Relaxed structures: YSi3

In YSi3, one Y atom in 8 (17-fold site) was replaced by Ca, Sc or Lu. All runs used one cell of 32 atoms, in which the atoms and the lattice relaxed.

YSi3 (I4/mmm), relaxed in PBEsol+SOC (our DFT code):
{"group": "I4/mmm", "cell": {"a": 7.146, "c": 10.73}, "sites": [["Si", "8i", 0, 0.3269, 0], ["Si", "16m", 0.1859, 0.1859, 0.3873], ["Y", "4d", 0, 0.5, 0.25], ["Y", "4e", 0, 0, 0.1707]]}

YSi3 (I4/mmm), relaxed in HSEsol (our DFT code):
{"group": "I4/mmm", "cell": {"a": 7.141, "c": 10.741}, "sites": [["Si", "8i", 0, 0.3282, 0], ["Si", "16m", 0.1858, 0.1858, 0.3887], ["Y", "4d", 0, 0.5, 0.25], ["Y", "4e", 0, 0, 0.1708]]}

Ca substituting for Y (17-fold site) in YSi3 (I4/mmm), 1 in 8, relaxed in r2SCAN (our DFT code):
{"group": "P4mm", "cell": {"a": 7.222, "c": 10.89}, "sites": [["Ca", "1a", 0, 0, 0.8298], ["Si", "4d", 0.1827, 0.1827, 0.6078], ["Si", "4d", 0.1879, 0.1879, 0.389], ["Si", "4d", 0.3118, 0.3118, 0.1109], ["Si", "4d", 0.316, 0.316, 0.892], ["Si", "4e", 0, 0.3305, 0.0014], ["Si", "4f", 0.1712, 0.5, 0.4988], ["Y", "1a", 0, 0, 0.1733], ["Y", "1b", 0.5, 0.5, 0.3271], ["Y", "1b", 0.5, 0.5, 0.6706], ["Y", "2c", 0, 0.5, 0.2502], ["Y", "2c", 0, 0.5, 0.7497]]}

Ca substituting for Y (17-fold site) in YSi3 (I4/mmm), 1 in 8, relaxed in PBEsol (VASP):
{"group": "P4mm", "cell": {"a": 7.161, "c": 10.747}, "sites": [["Ca", "1a", 0, 0, 0.8304], ["Si", "4d", 0.1831, 0.1831, 0.6105], ["Si", "4d", 0.1869, 0.1869, 0.3861], ["Si", "4d", 0.3129, 0.3129, 0.1138], ["Si", "4d", 0.3164, 0.3164, 0.8893], ["Si", "4e", 0, 0.3283, 0.0013], ["Si", "4f", 0.173, 0.5, 0.499], ["Y", "1a", 0, 0, 0.1715], ["Y", "1b", 0.5, 0.5, 0.3285], ["Y", "1b", 0.5, 0.5, 0.6696], ["Y", "2c", 0, 0.5, 0.2503], ["Y", "2c", 0, 0.5, 0.7498]]}

Ca substituting for Y (17-fold site) in YSi3 (I4/mmm), 1 in 8, relaxed in PBEsol+SOC (our DFT code):
{"group": "P4mm", "cell": {"a": 7.157, "c": 10.748}, "sites": [["Ca", "1a", 0, 0, 0.8303], ["Si", "4d", 0.1828, 0.1828, 0.6104], ["Si", "4d", 0.1867, 0.1867, 0.3864], ["Si", "4d", 0.313, 0.313, 0.1135], ["Si", "4d", 0.3163, 0.3163, 0.8894], ["Si", "4e", 0, 0.3283, 0.0012], ["Si", "4f", 0.1729, 0.5, 0.499], ["Y", "1a", 0, 0, 0.1717], ["Y", "1b", 0.5, 0.5, 0.3285], ["Y", "1b", 0.5, 0.5, 0.6698], ["Y", "2c", 0, 0.5, 0.2503], ["Y", "2c", 0, 0.5, 0.7497]]}

Ca substituting for Y (17-fold site) in YSi3 (I4/mmm), 1 in 8, relaxed in HSE06 (our DFT code):
{"group": "P4mm", "cell": {"a": 7.207, "c": 10.845}, "sites": [["Ca", "1a", 0, 0, 0.8304], ["Si", "4d", 0.1819, 0.1819, 0.6083], ["Si", "4d", 0.1869, 0.1869, 0.3886], ["Si", "4d", 0.313, 0.313, 0.1113], ["Si", "4d", 0.3167, 0.3167, 0.8916], ["Si", "4e", 0, 0.3307, 0.0015], ["Si", "4f", 0.171, 0.5, 0.4986], ["Y", "1a", 0, 0, 0.1727], ["Y", "1b", 0.5, 0.5, 0.3277], ["Y", "1b", 0.5, 0.5, 0.6701], ["Y", "2c", 0, 0.5, 0.2502], ["Y", "2c", 0, 0.5, 0.7496]]}

Ca substituting for Y (17-fold site) in YSi3 (I4/mmm), 1 in 8, relaxed in HSEsol (our DFT code):
{"group": "P4mm", "cell": {"a": 7.155, "c": 10.763}, "sites": [["Ca", "1a", 0, 0, 0.8302], ["Si", "4d", 0.1823, 0.1823, 0.6091], ["Si", "4d", 0.1869, 0.1869, 0.3879], ["Si", "4d", 0.3129, 0.3129, 0.112], ["Si", "4d", 0.3163, 0.3163, 0.8908], ["Si", "4e", 0, 0.3297, 0.0013], ["Si", "4f", 0.1717, 0.5, 0.4988], ["Y", "1a", 0, 0, 0.1724], ["Y", "1b", 0.5, 0.5, 0.328], ["Y", "1b", 0.5, 0.5, 0.6702], ["Y", "2c", 0, 0.5, 0.2501], ["Y", "2c", 0, 0.5, 0.7496]]}

Sc substituting for Y (17-fold site) in YSi3 (I4/mmm), 1 in 8, relaxed in r2SCAN (our DFT code):
{"group": "P4mm", "cell": {"a": 7.194, "c": 10.776}, "sites": [["Sc", "1a", 0, 0, 0.8316], ["Si", "4d", 0.184, 0.184, 0.6148], ["Si", "4d", 0.1866, 0.1866, 0.3913], ["Si", "4d", 0.3095, 0.3095, 0.8865], ["Si", "4d", 0.3144, 0.3144, 0.1091], ["Si", "4e", 0, 0.3249, 0.9965], ["Si", "4f", 0.1715, 0.5, 0.5008], ["Y", "1a", 0, 0, 0.1713], ["Y", "1b", 0.5, 0.5, 0.3296], ["Y", "1b", 0.5, 0.5, 0.6735], ["Y", "2c", 0, 0.5, 0.2492], ["Y", "2c", 0, 0.5, 0.7497]]}

Sc substituting for Y (17-fold site) in YSi3 (I4/mmm), 1 in 8, relaxed in PBEsol (VASP):
{"group": "P4mm", "cell": {"a": 7.137, "c": 10.629}, "sites": [["Sc", "1a", 0, 0, 0.8315], ["Si", "4d", 0.184, 0.184, 0.618], ["Si", "4d", 0.1859, 0.1859, 0.3885], ["Si", "4d", 0.311, 0.311, 0.8836], ["Si", "4d", 0.3144, 0.3144, 0.112], ["Si", "4e", 0, 0.323, 0.9966], ["Si", "4f", 0.1731, 0.5, 0.5008], ["Y", "1a", 0, 0, 0.1702], ["Y", "1b", 0.5, 0.5, 0.3303], ["Y", "1b", 0.5, 0.5, 0.6718], ["Y", "2c", 0, 0.5, 0.2493], ["Y", "2c", 0, 0.5, 0.7499]]}

Sc substituting for Y (17-fold site) in YSi3 (I4/mmm), 1 in 8, relaxed in PBEsol+SOC (our DFT code):
{"group": "P4mm", "cell": {"a": 7.135, "c": 10.629}, "sites": [["Sc", "1a", 0, 0, 0.8313], ["Si", "4d", 0.184, 0.184, 0.6179], ["Si", "4d", 0.1859, 0.1859, 0.3886], ["Si", "4d", 0.311, 0.311, 0.8837], ["Si", "4d", 0.3145, 0.3145, 0.1119], ["Si", "4e", 0, 0.323, 0.9965], ["Si", "4f", 0.1731, 0.5, 0.5008], ["Y", "1a", 0, 0, 0.1702], ["Y", "1b", 0.5, 0.5, 0.3303], ["Y", "1b", 0.5, 0.5, 0.6718], ["Y", "2c", 0, 0.5, 0.2493], ["Y", "2c", 0, 0.5, 0.7499]]}

Sc substituting for Y (17-fold site) in YSi3 (I4/mmm), 1 in 8, relaxed in HSE06 (our DFT code):
{"group": "P4mm", "cell": {"a": 7.178, "c": 10.729}, "sites": [["Sc", "1a", 0, 0, 0.8314], ["Si", "4d", 0.1836, 0.1836, 0.6152], ["Si", "4d", 0.1855, 0.1855, 0.391], ["Si", "4d", 0.3112, 0.3112, 0.8863], ["Si", "4d", 0.3152, 0.3152, 0.1097], ["Si", "4e", 0, 0.3253, 0.9964], ["Si", "4f", 0.1712, 0.5, 0.5007], ["Y", "1a", 0, 0, 0.1704], ["Y", "1b", 0.5, 0.5, 0.3301], ["Y", "1b", 0.5, 0.5, 0.6726], ["Y", "2c", 0, 0.5, 0.2493], ["Y", "2c", 0, 0.5, 0.7499]]}

Sc substituting for Y (17-fold site) in YSi3 (I4/mmm), 1 in 8, relaxed in HSEsol (our DFT code):
{"group": "P4mm", "cell": {"a": 7.127, "c": 10.643}, "sites": [["Sc", "1a", 0, 0, 0.8314], ["Si", "4d", 0.1841, 0.1841, 0.6162], ["Si", "4d", 0.1858, 0.1858, 0.3901], ["Si", "4d", 0.311, 0.311, 0.8853], ["Si", "4d", 0.3148, 0.3148, 0.1105], ["Si", "4e", 0, 0.3245, 0.9964], ["Si", "4f", 0.172, 0.5, 0.5008], ["Y", "1a", 0, 0, 0.1704], ["Y", "1b", 0.5, 0.5, 0.3302], ["Y", "1b", 0.5, 0.5, 0.6722], ["Y", "2c", 0, 0.5, 0.2493], ["Y", "2c", 0, 0.5, 0.7499]]}

Lu substituting for Y (17-fold site) in YSi3 (I4/mmm), 1 in 8, relaxed in r2SCAN (our DFT code):
{"group": "P4mm", "cell": {"a": 7.201, "c": 10.818}, "sites": [["Lu", "1a", 0, 0, 0.8293], ["Si", "4d", 0.1852, 0.1852, 0.6125], ["Si", "4d", 0.1863, 0.1863, 0.3907], ["Si", "4d", 0.3116, 0.3116, 0.8881], ["Si", "4d", 0.3139, 0.3139, 0.1096], ["Si", "4e", 0, 0.3268, 0.9983], ["Si", "4f", 0.1714, 0.5, 0.5005], ["Y", "1a", 0, 0, 0.1713], ["Y", "1b", 0.5, 0.5, 0.3289], ["Y", "1b", 0.5, 0.5, 0.6727], ["Y", "2c", 0, 0.5, 0.2497], ["Y", "2c", 0, 0.5, 0.75]]}

Lu substituting for Y (17-fold site) in YSi3 (I4/mmm), 1 in 8, relaxed in PBEsol (VASP):
{"group": "P4mm", "cell": {"a": 7.147, "c": 10.68}, "sites": [["Lu", "1a", 0, 0, 0.8301], ["Si", "4d", 0.1851, 0.1851, 0.6153], ["Si", "4d", 0.1859, 0.1859, 0.3877], ["Si", "4d", 0.3126, 0.3126, 0.8853], ["Si", "4d", 0.3141, 0.3141, 0.1126], ["Si", "4e", 0, 0.3252, 0.9984], ["Si", "4f", 0.1731, 0.5, 0.5004], ["Y", "1a", 0, 0, 0.1702], ["Y", "1b", 0.5, 0.5, 0.3297], ["Y", "1b", 0.5, 0.5, 0.6712], ["Y", "2c", 0, 0.5, 0.2498], ["Y", "2c", 0, 0.5, 0.75]]}

Lu substituting for Y (17-fold site) in YSi3 (I4/mmm), 1 in 8, relaxed in PBEsol+SOC (our DFT code):
{"group": "P4mm", "cell": {"a": 7.14, "c": 10.677}, "sites": [["Lu", "1a", 0, 0, 0.8302], ["Si", "4d", 0.1849, 0.1849, 0.6153], ["Si", "4d", 0.1858, 0.1858, 0.388], ["Si", "4d", 0.3126, 0.3126, 0.8853], ["Si", "4d", 0.3143, 0.3143, 0.1124], ["Si", "4e", 0, 0.325, 0.9983], ["Si", "4f", 0.173, 0.5, 0.5005], ["Y", "1a", 0, 0, 0.1703], ["Y", "1b", 0.5, 0.5, 0.3297], ["Y", "1b", 0.5, 0.5, 0.6713], ["Y", "2c", 0, 0.5, 0.2498], ["Y", "2c", 0, 0.5, 0.75]]}

Lu substituting for Y (17-fold site) in YSi3 (I4/mmm), 1 in 8, relaxed in HSE06 (our DFT code):
{"group": "P4mm", "cell": {"a": 7.188, "c": 10.783}, "sites": [["Lu", "1a", 0, 0, 0.8299], ["Si", "4d", 0.1846, 0.1846, 0.6122], ["Si", "4d", 0.1855, 0.1855, 0.39], ["Si", "4d", 0.3135, 0.3135, 0.8882], ["Si", "4d", 0.3146, 0.3146, 0.1103], ["Si", "4e", 0, 0.3276, 0.9987], ["Si", "4f", 0.1711, 0.5, 0.5003], ["Y", "1a", 0, 0, 0.1706], ["Y", "1b", 0.5, 0.5, 0.3293], ["Y", "1b", 0.5, 0.5, 0.6715], ["Y", "2c", 0, 0.5, 0.2499], ["Y", "2c", 0, 0.5, 0.7501]]}

Lu substituting for Y (17-fold site) in YSi3 (I4/mmm), 1 in 8, relaxed in HSEsol (our DFT code):
{"group": "P4mm", "cell": {"a": 7.135, "c": 10.703}, "sites": [["Lu", "1a", 0, 0, 0.8299], ["Si", "4d", 0.185, 0.185, 0.6131], ["Si", "4d", 0.1857, 0.1857, 0.3893], ["Si", "4d", 0.3131, 0.3131, 0.8873], ["Si", "4d", 0.3143, 0.3143, 0.111], ["Si", "4e", 0, 0.3268, 0.9986], ["Si", "4f", 0.1719, 0.5, 0.5003], ["Y", "1a", 0, 0, 0.1706], ["Y", "1b", 0.5, 0.5, 0.3294], ["Y", "1b", 0.5, 0.5, 0.6714], ["Y", "2c", 0, 0.5, 0.2498], ["Y", "2c", 0, 0.5, 0.7501]]}
